Relaxed structures: Pb3TiO5

The amount of Ag in Pb3TiO5 was varied, by putting it in place of one Pb atom (site 2 of 3) in cells of 36 and 18 atoms. In each cell the atoms and the lattice relaxed.

Pb3TiO5 (P21), relaxed in PBEsol:
{"group": "P2_1", "cell": {"a": 5.414, "b": 10.398, "c": 5.616, "beta": 93.83}, "sites": [["O", "2a", 0.1375, 0.4552, 0.4019], ["O", "2a", 0.192, 0.3031, 0.9086], ["O", "2a", 0.3261, 0.8538, 0.7853], ["O", "2a", 0.3278, 0.8391, 0.2969], ["O", "2a", 0.4129, 0.6014, 0.0335], ["Pb", "2a", 0.0091, 0.7636, 0.5016], ["Pb", "2a", 0.0135, 0.4938, 0.0095], ["Pb", "2a", 0.4724, 0.0135, 0.546], ["Ti", "2a", 0.4762, 0.7708, 0.0436]]}

Ag substituting for Pb (site 2 of 3) in Pb3TiO5 (P21), 8.33% Ag, spin-polarized, relaxed in HSE06:
36
Lattice="-5.1672 0.0294 -5.5837 6.0878 -0.0242 -5.8478 0.0508 -10.6281 0.0064" pbc="T T T"
O 2.525 -2.169 -9.693
O 1.725 -6.001 -9.347
Ag 0.78 -1.828 -8.684
Pb 0.728 -7.815 -8.593
Pb 3.331 -0.014 -8.292
Pb -2.483 0.002 -8.052
O -0.62 -0.939 -7.55
O -0.997 -7 -7.388
O 2.247 -1.486 -6.895
O -3.431 -1.522 -6.668
O 1.908 -7.211 -6.517
O -3.756 -7.217 -6.353
O 3.928 -9.445 -6.298
Ti 3.642 -7.666 -6.197
Ti -2.012 -7.647 -6.011
O -1.781 -9.42 -5.94
Pb 5.9 -0.113 -5.891
Pb 0.787 -5.379 -5.729
Pb -4.853 -5.371 -5.604
O -2.762 -4.257 -5.562
Pb 0.151 -0.167 -5.635
O 2.789 -4.086 -5.489
Ti 2.961 -2.324 -5.401
Ti -2.624 -2.489 -5.312
O 4.688 -1.808 -4.978
O -0.922 -1.974 -4.829
O 4.256 -6.941 -4.652
O -1.352 -6.849 -4.513
O 1.921 -1.764 -4.025
O 1.318 -5.943 -3.623
Pb 3.389 -5.275 -3.294
Pb -2.333 -5.234 -3.194
Pb 0.284 -7.756 -2.897
Pb 0.184 -2.592 -2.817
O -0.76 -0.723 -2.075
O -1.442 -6.898 -1.675

Ag substituting for Pb (site 2 of 3) in Pb3TiO5 (P21), 8.33% Ag, spin-polarized, relaxed in PBEsol:
36
Lattice="-5.0662 0.0511 -5.4825 5.9225 -0.0089 -5.6986 0.0582 -10.2526 0.0418" pbc="T T T"
O 1.478 -5.575 -8.923
Ag 0.867 -1.766 -8.603
Pb -1.817 -4.908 -8.528
Pb 0.61 -7.552 -8.356
Pb 3.331 -10.156 -8.209
Pb -2.383 -10.091 -7.931
O -0.441 -0.549 -7.621
O 4.328 -6.67 -7.287
O -1.198 -6.777 -7.192
O 2.195 -1.415 -6.809
O -3.29 -1.462 -6.606
O 1.616 -7.103 -6.161
O 3.771 -9.202 -5.982
O -3.928 -7.097 -5.988
Ti 3.395 -7.434 -5.92
Pb 5.847 -0.009 -5.779
Ti -2.132 -7.404 -5.747
O -1.817 -9.166 -5.615
O -2.715 -4.206 -5.555
Pb 0.299 -0.1 -5.562
Pb 0.579 -5.133 -5.542
O 2.746 -4.05 -5.468
Pb -4.956 -5.125 -5.406
Ti 2.995 -2.295 -5.372
Ti -2.417 -2.457 -5.32
O -0.642 -2.102 -5.011
O 4.783 -1.916 -5.033
O 4.085 -6.645 -4.437
O -1.389 -6.543 -4.323
O 2.048 -1.709 -3.935
O -3.157 -2.067 -3.722
O 1.137 -5.535 -3.355
Pb -2.378 -4.895 -2.975
Pb 0.2 -7.477 -2.789
Pb 0.247 -2.523 -2.769
O -0.585 -0.502 -2.219

Ag substituting for Pb (site 2 of 3) in Pb3TiO5 (P21), 8.33% Ag, spin-polarized, relaxed in r2SCAN:
36
Lattice="-5.1223 0.0471 -5.535 5.9754 -0.015 -5.7416 0.06 -10.3881 0.0325" pbc="T T T"
O 1.537 -5.722 -9.058
Pb -1.837 -5.006 -8.641
Ag 0.826 -1.829 -8.643
Pb 0.61 -7.639 -8.432
Pb 3.345 -10.333 -8.243
Pb -2.398 -10.278 -8.005
O -0.539 -0.742 -7.594
O -1.152 -6.821 -7.253
O 4.422 -6.743 -7.346
O 2.216 -1.452 -6.855
O -3.353 -1.469 -6.654
O 1.692 -7.129 -6.268
O 3.81 -9.288 -6.085
O -3.902 -7.127 -6.111
Ti 3.46 -7.512 -5.993
O -1.814 -9.249 -5.756
Ti -2.117 -7.479 -5.835
Pb 5.865 -0.041 -5.822
Pb 0.64 -5.202 -5.596
O -2.736 -4.225 -5.598
Pb 0.244 -0.119 -5.611
Pb -4.939 -5.192 -5.477
O 2.769 -4.083 -5.497
Ti -2.483 -2.466 -5.353
Ti 2.991 -2.32 -5.398
O -0.731 -2.051 -4.953
O 4.764 -1.89 -5.033
O 4.126 -6.751 -4.481
O -1.408 -6.654 -4.369
O 2.017 -1.745 -3.971
O -3.291 -2.099 -3.791
O 1.191 -5.681 -3.435
Pb -2.385 -5.007 -3.032
Pb 0.207 -7.574 -2.821
Pb 0.235 -2.551 -2.785
O -0.652 -0.585 -2.177

Ag substituting for Pb (site 2 of 3) in Pb3TiO5 (P21), 16.7% Ag, spin-polarized, relaxed in HSE06:
18
Lattice="-5.5724 0.1196 -0.0667 0.2504 -0.0113 -5.6301 0.2203 -9.9681 0.0206" pbc="T T T"
Pb -4.906 -4.855 -5.608
O -2.668 -3.801 -5.635
O -1.349 -6.436 -4.429
O -3.905 -1.551 -4.377
O -1.249 -1.486 -4.386
O -4.293 -5.366 -3.473
Pb -2.205 -4.726 -3.148
Ag 0.134 -2.006 -2.863
Pb -5.24 -7.207 -2.816
Pb -2.635 -0.174 -2.804
O -1.334 -6.369 -1.645
O -1.375 -1.519 -1.419
O -4.015 -1.425 -1.438
O -4.11 -6.711 -0.671
O -2.112 -8.873 -0.383
Ti -2.35 -7.142 -0.317
Ti -2.844 -2.066 -0.035
Pb -0.082 -0.181 -0.042

Ag substituting for Pb (site 2 of 3) in Pb3TiO5 (P21), 16.7% Ag, spin-polarized, relaxed in PBEsol (doubtful: it relaxed to a cell whose proportions differ from the given one's by over 8%):
18
Lattice="-5.5905 0.094 -0.0961 0.2207 -0.0487 -5.6384 0.1964 -9.0392 -0.0493" pbc="T T T"
Pb -5.035 -4.278 -5.707
O -3.858 -1.379 -4.462
O -1.462 -5.932 -4.391
O -1.181 -1.479 -4.418
O -4.527 -4.63 -3.46
Pb -2.33 -4.15 -3.152
Ag -5.363 -1.907 -3.016
Pb -2.54 -0.084 -3
Pb 0.25 -6.676 -2.833
O -1.431 -5.85 -1.637
O -1.291 -1.463 -1.501
O -3.983 -1.297 -1.546
O -4.25 -6.173 -0.638
O -2.35 -8.305 -0.255
Ti -2.474 -6.535 -0.287
Ti -2.706 -1.813 -0.175
Pb -5.492 0.017 -0.201
O -2.902 -3.558 -0.109

Ag substituting for Pb (site 2 of 3) in Pb3TiO5 (P21), 16.7% Ag, spin-polarized, relaxed in r2SCAN:
18
Lattice="-5.5916 0.105 -0.0953 0.2217 -0.0479 -5.6446 0.2088 -9.361 -0.0447" pbc="T T T"
Pb -5.004 -4.469 -5.706
O -3.868 -1.424 -4.464
O -1.449 -6.12 -4.409
O -1.195 -1.487 -4.428
O -4.474 -4.877 -3.488
Pb -2.308 -4.361 -3.158
Ag -5.385 -1.92 -3.013
Pb -2.564 -0.118 -2.969
Pb 0.261 -6.904 -2.83
O -1.412 -6.052 -1.649
O -1.31 -1.482 -1.486
O -3.987 -1.352 -1.53
O -4.217 -6.336 -0.656
O -2.324 -8.519 -0.282
Ti -2.452 -6.758 -0.297
Ti -2.731 -1.9 -0.151
Pb -5.52 -0.011 -0.196
O -2.897 -3.639 -0.081
